Relaxed structures: NbMo4PtAl2

In NbMo4PtAl2, every Mo atom was replaced by Ta or W. Each began in the structure of NbMo4PtAl2, and the atoms and the lattice relaxed within its symmetry.

NbMo4PtAl2 (Pm), relaxed in rVV10 (our DFT code) (doubtful: the result may have an error that comes from the set-up or the analysis):
{"group": "Pm", "cell": {"a": 4.964, "b": 4.984, "c": 5.183, "beta": 90.1}, "sites": [["Al", "1a", 0.0078, 0, 0.0125], ["Al", "1b", 0.4953, 0.5, 0.493], ["Mo", "1a", 0.4963, 0, 0.741], ["Mo", "1b", 0.2451, 0.5, 0.9911], ["Mo", "2c", 0.999, 0.2481, 0.515], ["Nb", "1b", 0.7456, 0.5, 0.9906], ["Pt", "1a", 0.5119, 0, 0.2417]]}

NbMo4PtAl2 (Pm), relaxed in mBEEF (VASP) (doubtful: the result may have an error that comes from the set-up or the analysis):
{"group": "Pm", "cell": {"a": 4.866, "b": 4.895, "c": 5.102, "beta": 90.14}, "sites": [["Al", "1a", 0.009, 0, 0.0193], ["Al", "1b", 0.4948, 0.5, 0.4873], ["Mo", "1a", 0.497, 0, 0.7405], ["Mo", "1b", 0.2447, 0.5, 0.9895], ["Mo", "2c", 0.9987, 0.2486, 0.5172], ["Nb", "1b", 0.7455, 0.5, 0.9882], ["Pt", "1a", 0.5117, 0, 0.2409]]}

NbMo4PtAl2 (Pm), relaxed in r2SCAN+SOC (our DFT code) (doubtful: the result may have an error that comes from the set-up or the analysis):
{"group": "Pm", "cell": {"a": 4.898, "b": 4.933, "c": 5.135, "beta": 90.11}, "sites": [["Al", "1a", 0.0084, 0, 0.0164], ["Al", "1b", 0.4951, 0.5, 0.4905], ["Mo", "1a", 0.4968, 0, 0.7398], ["Mo", "1b", 0.245, 0.5, 0.9907], ["Mo", "2c", 0.9989, 0.2478, 0.5164], ["Nb", "1b", 0.7454, 0.5, 0.9897], ["Pt", "1a", 0.5115, 0, 0.2402]]}

NbMo4PtAl2 (Pm), relaxed in HSE06 (our DFT code) (doubtful: the result may have an error that comes from the set-up or the analysis):
{"group": "Pm", "cell": {"a": 4.859, "b": 4.938, "c": 5.114, "beta": 90.09}, "sites": [["Al", "1a", 0.9918, 0, 0.0213], ["Al", "1b", 0.503, 0.5, 0.4903], ["Mo", "1a", 0.5041, 0, 0.7371], ["Mo", "1b", 0.7579, 0.5, 0.9926], ["Mo", "2c", 0.9988, 0.2475, 0.5189], ["Nb", "1b", 0.2566, 0.5, 0.9855], ["Pt", "1a", 0.489, 0, 0.2355]]}

NbMo4PtAl2 (Pm), relaxed in HSEsol+SOC (our DFT code) (doubtful: the result may have an error that comes from the set-up or the analysis):
{"group": "Pm", "cell": {"a": 4.834, "b": 4.906, "c": 5.08, "beta": 90.05}, "sites": [["Al", "1a", 0.9918, 0, 0.0202], ["Al", "1b", 0.5034, 0.5, 0.4903], ["Mo", "1a", 0.5038, 0, 0.738], ["Mo", "1b", 0.7573, 0.5, 0.9921], ["Mo", "2c", 0.9994, 0.2476, 0.5179], ["Nb", "1b", 0.2561, 0.5, 0.9868], ["Pt", "1a", 0.4889, 0, 0.2367]]}

NbTa4PtAl2 (Pm), relaxed in PBEsol (GPAW) (doubtful: the result may have an error that comes from the set-up or the analysis):
{"group": "Pm", "cell": {"a": 5.067, "b": 5.11, "c": 5.126, "beta": 90.02}, "sites": [["Al", "1a", 0.9991, 0, 0], ["Al", "1b", 0.5009, 0.5, 0.5], ["Nb", "1b", 0.7504, 0.5, 0.9953], ["Pt", "1a", 0.5007, 0, 0.2492], ["Ta", "1a", 0.4995, 0, 0.7491], ["Ta", "1b", 0.2473, 0.5, 0.9923], ["Ta", "2c", 0.0011, 0.2513, 0.507]]}

NbTa4PtAl2 (Pm), relaxed in rVV10 (our DFT code) (doubtful: the result may have an error that comes from the set-up or the analysis):
{"group": "Pm", "cell": {"a": 5.151, "b": 5.19, "c": 5.188, "beta": 90.02}, "sites": [["Al", "1a", 0.9994, 0, 0.9976], ["Al", "1b", 0.5007, 0.5, 0.5025], ["Nb", "1b", 0.7507, 0.5, 0.996], ["Pt", "1a", 0.5003, 0, 0.2492], ["Ta", "1a", 0.4996, 0, 0.749], ["Ta", "1b", 0.2469, 0.5, 0.9926], ["Ta", "2c", 0.0012, 0.2516, 0.5065]]}

NbTa4PtAl2 (Pm), relaxed in mBEEF (VASP) (doubtful: the result may have an error that comes from the set-up or the analysis):
{"group": "Pm", "cell": {"a": 5.046, "b": 5.07, "c": 5.1, "beta": 90.09}, "sites": [["Al", "1a", 0.0001, 0, 0.0024], ["Al", "1b", 0.5004, 0.5, 0.4974], ["Nb", "1b", 0.7503, 0.5, 0.9956], ["Pt", "1a", 0.5, 0, 0.2495], ["Ta", "1a", 0.4998, 0, 0.7492], ["Ta", "1b", 0.2469, 0.5, 0.9896], ["Ta", "2c", 0.0012, 0.2516, 0.5082]]}

NbTa4PtAl2 (Pm), relaxed in r2SCAN+SOC (our DFT code) (doubtful: the result may have an error that comes from the set-up or the analysis):
{"group": "Pm", "cell": {"a": 5.089, "b": 5.14, "c": 5.139, "beta": 90.02}, "sites": [["Al", "1a", 0.9999, 0, 0.9984], ["Al", "1b", 0.5002, 0.5, 0.5016], ["Nb", "1b", 0.751, 0.5, 0.9959], ["Pt", "1a", 0.5003, 0, 0.2491], ["Ta", "1a", 0.4998, 0, 0.749], ["Ta", "1b", 0.2466, 0.5, 0.9927], ["Ta", "2c", 0.0011, 0.2516, 0.5067]]}

NbTa4PtAl2 (Pm), relaxed in HSE06 (our DFT code) (doubtful: the result may have an error that comes from the set-up or the analysis):
{"group": "Pm", "cell": {"a": 5.088, "b": 5.135, "c": 5.136, "beta": 90.0}, "sites": [["Al", "1a", 0.9991, 0, 0.0026], ["Al", "1b", 0.5007, 0.5, 0.4976], ["Nb", "1b", 0.752, 0.5, 0.0055], ["Pt", "1a", 0.5002, 0, 0.7509], ["Ta", "1a", 0.4996, 0, 0.2508], ["Ta", "1b", 0.2463, 0.5, 0.0066], ["Ta", "2c", 0.0011, 0.2519, 0.493]]}

NbTa4PtAl2 (Pm), relaxed in HSEsol+SOC (our DFT code) (doubtful: the result may have an error that comes from the set-up or the analysis):
{"group": "Pm", "cell": {"a": 5.047, "b": 5.104, "c": 5.1, "beta": 90.05}, "sites": [["Al", "1a", 0.9991, 0, 0.0024], ["Al", "1b", 0.5006, 0.5, 0.4978], ["Nb", "1b", 0.7517, 0.5, 0.0053], ["Pt", "1a", 0.5004, 0, 0.7508], ["Ta", "1a", 0.4996, 0, 0.2508], ["Ta", "1b", 0.2463, 0.5, 0.0056], ["Ta", "2c", 0.0012, 0.2518, 0.4936]]}

NbW4PtAl2 (Pm), relaxed in PBEsol (GPAW) (doubtful: the result may have an error that comes from the set-up or the analysis):
{"group": "Pm", "cell": {"a": 4.902, "b": 4.977, "c": 5.077, "beta": 90.14}, "sites": [["Al", "1a", 0.0053, 0, 0.0188], ["Al", "1b", 0.4972, 0.5, 0.49], ["Nb", "1b", 0.746, 0.5, 0.9908], ["Pt", "1a", 0.5099, 0, 0.2373], ["W", "1a", 0.4967, 0, 0.7383], ["W", "1b", 0.2448, 0.5, 0.9883], ["W", "2c", 0, 0.2484, 0.5182]]}

NbW4PtAl2 (Pm), relaxed in rVV10 (our DFT code) (doubtful: the result may have an error that comes from the set-up or the analysis):
{"group": "Pm", "cell": {"a": 4.985, "b": 5.055, "c": 5.141, "beta": 90.09}, "sites": [["Al", "1a", 0.0054, 0, 0.0165], ["Al", "1b", 0.4971, 0.5, 0.4926], ["Nb", "1b", 0.7458, 0.5, 0.9916], ["Pt", "1a", 0.5101, 0, 0.2372], ["W", "1a", 0.4969, 0, 0.7382], ["W", "1b", 0.2445, 0.5, 0.9895], ["W", "2c", 0.0001, 0.2484, 0.5172]]}

NbW4PtAl2 (Pm), relaxed in mBEEF (VASP) (doubtful: the result may have an error that comes from the set-up or the analysis):
{"group": "Pm", "cell": {"a": 4.879, "b": 4.943, "c": 5.058, "beta": 90.21}, "sites": [["Al", "1a", 0.0063, 0, 0.022], ["Al", "1b", 0.4968, 0.5, 0.4865], ["Nb", "1b", 0.7464, 0.5, 0.9893], ["Pt", "1a", 0.5085, 0, 0.2381], ["W", "1a", 0.4969, 0, 0.7388], ["W", "1b", 0.245, 0.5, 0.9855], ["W", "2c", 0, 0.2487, 0.5199]]}

NbW4PtAl2 (Pm), relaxed in r2SCAN+SOC (our DFT code) (doubtful: the result may have an error that comes from the set-up or the analysis):
{"group": "Pm", "cell": {"a": 4.919, "b": 5.009, "c": 5.085, "beta": 90.09}, "sites": [["Al", "1a", 0.0059, 0, 0.02], ["Al", "1b", 0.4969, 0.5, 0.4908], ["Nb", "1b", 0.7458, 0.5, 0.991], ["Pt", "1a", 0.5091, 0, 0.2351], ["W", "1a", 0.4975, 0, 0.7366], ["W", "1b", 0.2443, 0.5, 0.9892], ["W", "2c", 0.0002, 0.2482, 0.5187]]}

NbW4PtAl2 (Pm), relaxed in HSE06 (our DFT code) (doubtful: the result may have an error that comes from the set-up or the analysis):
{"group": "Pm", "cell": {"a": 4.894, "b": 5.011, "c": 5.075, "beta": 90.03}, "sites": [["Al", "1a", 0.0055, 0, 0.0232], ["Al", "1b", 0.4977, 0.5, 0.4906], ["Nb", "1b", 0.7441, 0.5, 0.9885], ["Pt", "1a", 0.5094, 0, 0.2325], ["W", "1a", 0.4969, 0, 0.7356], ["W", "1b", 0.2437, 0.5, 0.9903], ["W", "2c", 0.0013, 0.2478, 0.5197]]}

NbW4PtAl2 (Pm), relaxed in HSEsol+SOC (our DFT code) (doubtful: the result may have an error that comes from the set-up or the analysis):
{"group": "Pm", "cell": {"a": 4.872, "b": 4.982, "c": 5.042, "beta": 90.0}, "sites": [["Al", "1a", 0.0054, 0, 0.9783], ["Al", "1b", 0.4975, 0.5, 0.5097], ["Nb", "1b", 0.7449, 0.5, 0.0105], ["Pt", "1a", 0.5088, 0, 0.7657], ["W", "1a", 0.4974, 0, 0.2632], ["W", "1b", 0.2444, 0.5, 0.0103], ["W", "2c", 0.0008, 0.2483, 0.4812]]}

NbTa4PtAl2 (Pm), held on the lattice of NbMo4PtAl2, relaxed in r2SCAN (our DFT code) (doubtful: the result may have an error that comes from the set-up or the analysis):
{"group": "Pm", "cell": {"a": 4.897, "b": 4.93, "c": 5.141, "beta": 90.11}, "sites": [["Al", "1a", 0.9998, 0, 0.0016], ["Al", "1b", 0.5005, 0.5, 0.4981], ["Nb", "1b", 0.7497, 0.5, 0.9953], ["Pt", "1a", 0.5, 0, 0.2496], ["Ta", "1a", 0.4998, 0, 0.7494], ["Ta", "1b", 0.2486, 0.5, 0.9932], ["Ta", "2c", 0.0008, 0.2506, 0.5064]]}

NbTa4PtAl2 (Pm), held on the lattice of NbMo4PtAl2, relaxed in PBEsol (GPAW) (doubtful: the result may have an error that comes from the set-up or the analysis):
{"group": "Pm", "cell": {"a": 4.878, "b": 4.9, "c": 5.113, "beta": 90.21}, "sites": [["Al", "1a", 0.9994, 0, 0.0023], ["Al", "1b", 0.5007, 0.5, 0.4974], ["Nb", "1b", 0.7495, 0.5, 0.996], ["Pt", "1a", 0.5, 0, 0.2496], ["Ta", "1a", 0.4998, 0, 0.7496], ["Ta", "1b", 0.249, 0.5, 0.9932], ["Ta", "2c", 0.0007, 0.2505, 0.5059]]}

NbTa4PtAl2 (Pm), held on the lattice of NbMo4PtAl2, relaxed in rVV10 (our DFT code) (doubtful: the result may have an error that comes from the set-up or the analysis):
{"group": "Pm", "cell": {"a": 4.963, "b": 4.984, "c": 5.183, "beta": 90.1}, "sites": [["Al", "1a", 0.9995, 0, 0.9998], ["Al", "1b", 0.5006, 0.5, 0.4999], ["Nb", "1b", 0.7498, 0.5, 0.996], ["Pt", "1a", 0.5001, 0, 0.2496], ["Ta", "1a", 0.4998, 0, 0.7495], ["Ta", "1b", 0.2485, 0.5, 0.9936], ["Ta", "2c", 0.0008, 0.2508, 0.5058]]}

NbTa4PtAl2 (Pm), held on the lattice of NbMo4PtAl2, relaxed in mBEEF (VASP) (doubtful: the result may have an error that comes from the set-up or the analysis):
{"group": "Pm", "cell": {"a": 4.866, "b": 4.896, "c": 5.101, "beta": 90.14}, "sites": [["Al", "1a", 0, 0, 0.0052], ["Al", "1b", 0.5005, 0.5, 0.4945], ["Nb", "1b", 0.7495, 0.5, 0.9957], ["Pt", "1a", 0.4998, 0, 0.2496], ["Ta", "1a", 0.4999, 0, 0.7493], ["Ta", "1b", 0.2485, 0.5, 0.9903], ["Ta", "2c", 0.0009, 0.2506, 0.5077]]}

NbTa4PtAl2 (Pm), held on the lattice of NbMo4PtAl2, relaxed in r2SCAN+SOC (our DFT code) (doubtful: the result may have an error that comes from the set-up or the analysis):
{"group": "Pm", "cell": {"a": 4.899, "b": 4.933, "c": 5.135, "beta": 90.12}, "sites": [["Al", "1a", 0.9999, 0, 0.0013], ["Al", "1b", 0.5003, 0.5, 0.4984], ["Nb", "1b", 0.7497, 0.5, 0.9956], ["Pt", "1a", 0.5, 0, 0.2496], ["Ta", "1a", 0.4998, 0, 0.7494], ["Ta", "1b", 0.2486, 0.5, 0.9935], ["Ta", "2c", 0.0008, 0.2506, 0.5061]]}

NbTa4PtAl2 (Pm), held on the lattice of NbMo4PtAl2, relaxed in HSE06 (our DFT code) (doubtful: the result may have an error that comes from the set-up or the analysis):
{"group": "Pm", "cell": {"a": 4.861, "b": 4.936, "c": 5.115, "beta": 90.09}, "sites": [["Al", "1a", 0.0011, 0, 0.9995], ["Al", "1b", 0.4992, 0.5, 0.4999], ["Nb", "1b", 0.2495, 0.5, 0.9962], ["Pt", "1a", 0.4999, 0, 0.2494], ["Ta", "1a", 0.5, 0, 0.7496], ["Ta", "1b", 0.7522, 0.5, 0.9942], ["Ta", "2c", 0.9991, 0.2507, 0.5056]]}

NbTa4PtAl2 (Pm), held on the lattice of NbMo4PtAl2, relaxed in HSEsol+SOC (our DFT code) (doubtful: the result may have an error that comes from the set-up or the analysis):
{"group": "Pm", "cell": {"a": 4.836, "b": 4.905, "c": 5.08, "beta": 90.05}, "sites": [["Al", "1a", 0.0008, 0, 0.9996], ["Al", "1b", 0.4994, 0.5, 0.4998], ["Nb", "1b", 0.2496, 0.5, 0.9968], ["Pt", "1a", 0.5, 0, 0.2495], ["Ta", "1a", 0.4999, 0, 0.7496], ["Ta", "1b", 0.752, 0.5, 0.9948], ["Ta", "2c", 0.9992, 0.2507, 0.505]]}
